ZnLaPtAu (R3m)

ZnLaPtAu was modelled from MgLaPtAu (R3m) by replacing Mg by Zn.

Method
The geometry is from r2SCAN (our DFT code, 500 eV cutoff) under symmetry constraints. Values from PBEsol (our DFT code) follow a separate relaxation.

Computing times, on virtual CPUs of a shared AMD EPYC server
Method | k-points | One run
r2SCAN (our DFT code) | 10×10×10 | 62 s on 1 CPU
PBEsol (our DFT code) | 10×10×10 | 37 s on 1 CPU
revTPSS (VASP) | 10×10×10 | not given
HSE06 (our DFT code) | 8×8×8 | 52 s on 4 CPUs
HSE12s (our DFT code) | 8×8×8 | 76 s on 4 CPUs
One run is the wall time to compute the 4-atom cell from scratch, at fixed geometry with those k-points, plus any analysis of its bands, orbitals and charges, which differs between methods.

The plasma energy is the unscreened one, from the bands' slopes on the Fermi surface, which was sampled on a fine grid of its own, and not on the k-mesh. It is not the plasmon's energy, which is shifted by transitions between bands. Among metals that have been measured, Drude fits to optical data mostly come within 10% of such values for simple and noble metals. They are up to about 40% lower for transition metals and their compounds, and lower still for strongly correlated ones. The mean over directions is a root mean square. Spin-orbit coupling can matter with Au and Pt: in tests on metals with 5d elements, it lowered the plasma energy by 5% typically and 17% at most. The resistivity is only the part that phonons cause in a perfect, ordered crystal, by the Boltzmann equation with harmonic phonons and no thermal expansion. In tests, half of 74 compounds measured 1.1 to 2 times r2SCAN's value, or 1.2 to 2.1 times PBEsol's, in part from their defects. A quarter measured more, carbides often several times as much, and a few about a third less than was computed. Spin-orbit coupling is left out, and can matter with Au or Pt: in tests with Ta, W, Re, Ir and Pt, leaving it out put the resistivity 4 to 36% low. The mean over directions is the inverse of the mean conductivity, and is near a polycrystal's value.

Structure
The crystal is trigonal, R3m (No. 160, hexagonal axes), with a = 4.448 Å, c = 15.035 Å. Its sites are Zn 3a (0, 0, 0.4856); La 3a (0, 0, 0.0022); Pt 3a (0, 0, 0.7887); Au 3a (0, 0, 0.2133).

Properties
Property | Method and value
Formation energy (eV/atom) | r2SCAN gives −0.861, PBEsol gives −0.749
Volume per atom (Å³) | r2SCAN gives 21.46, PBEsol gives 20.79
Resistivity from phonons at 300 K (mean over directions), in μΩ cm | r2SCAN gives 18.2, PBEsol gives 15.6
Drude plasma energy (mean over directions), in eV | r2SCAN gives 5.01, PBEsol gives 4.96

It has no band gap in r2SCAN. It has none in HSE06 or HSE12s either.

Stability
At 0 K, r2SCAN finds no imaginary vibration in a supercell of 256 atoms.